Relaxed structures: CaMg2

In CaMg2, every Ca atom was replaced by Sr, Ba, Er or Yb. Each began in the structure of CaMg2, and the atoms and the lattice relaxed within its symmetry.

CaMg2 (P63/mmc), relaxed in PBE+D3(BJ) (CP2K) (doubtful: the k-mesh, or the interpolation on it, may be too coarse):
{"group": "P6_3/mmc", "cell": {"a": 6.192, "c": 9.887}, "sites": [["Ca", "4f", "1/3", "2/3", 0.0622], ["Mg", "2a", 0, 0, 0], ["Mg", "6h", 0.1697, 0.3394, 0.75]]}

SrMg2 (P63/mmc), relaxed in r2SCAN (VASP) (doubtful: the k-mesh, or the interpolation on it, may be too coarse):
{"group": "P6_3/mmc", "cell": {"a": 6.505, "c": 10.242}, "sites": [["Mg", "2a", 0, 0, 0], ["Mg", "6h", 0.1661, 0.3321, 0.75], ["Sr", "4f", "1/3", "2/3", 0.0603]]}

BaMg2 (P63/mmc), relaxed in PBE (GPAW):
{"group": "P6_3/mmc", "cell": {"a": 6.656, "c": 10.572}, "sites": [["Ba", "4f", "1/3", "2/3", 0.0568], ["Mg", "2a", 0, 0, 0], ["Mg", "6h", 0.1616, 0.3231, 0.75]]}

YbMg2 (P63/mmc), relaxed in PBEsol (VASP) (doubtful: the k-mesh, or the interpolation on it, may be too coarse):
{"group": "P6_3/mmc", "cell": {"a": 6.204, "c": 9.807}, "sites": [["Mg", "2a", 0, 0, 0], ["Mg", "6h", 0.1693, 0.3385, 0.75], ["Yb", "4f", "1/3", "2/3", 0.0618]]}

YbMg2 (P63/mmc), relaxed in r2SCAN (VASP) (doubtful: the k-mesh, or the interpolation on it, may be too coarse):
{"group": "P6_3/mmc", "cell": {"a": 6.237, "c": 9.844}, "sites": [["Mg", "2a", 0, 0, 0], ["Mg", "6h", 0.169, 0.338, 0.75], ["Yb", "4f", "1/3", "2/3", 0.062]]}

YbMg2 (P63/mmc), held on the lattice of CaMg2, relaxed in PBEsol (VASP) (doubtful: the k-mesh, or the interpolation on it, may be too coarse):
{"group": "P6_3/mmc", "cell": {"a": 6.229, "c": 9.863}, "sites": [["Mg", "2a", 0, 0, 0], ["Mg", "6h", 0.1692, 0.3384, 0.75], ["Yb", "4f", "1/3", "2/3", 0.0616]]}

YbMg2 (P63/mmc), held on the lattice of CaMg2, relaxed in r2SCAN (VASP) (doubtful: the k-mesh, or the interpolation on it, may be too coarse):
{"group": "P6_3/mmc", "cell": {"a": 6.267, "c": 9.945}, "sites": [["Mg", "2a", 0, 0, 0], ["Mg", "6h", 0.1689, 0.3378, 0.75], ["Yb", "4f", "1/3", "2/3", 0.0619]]}
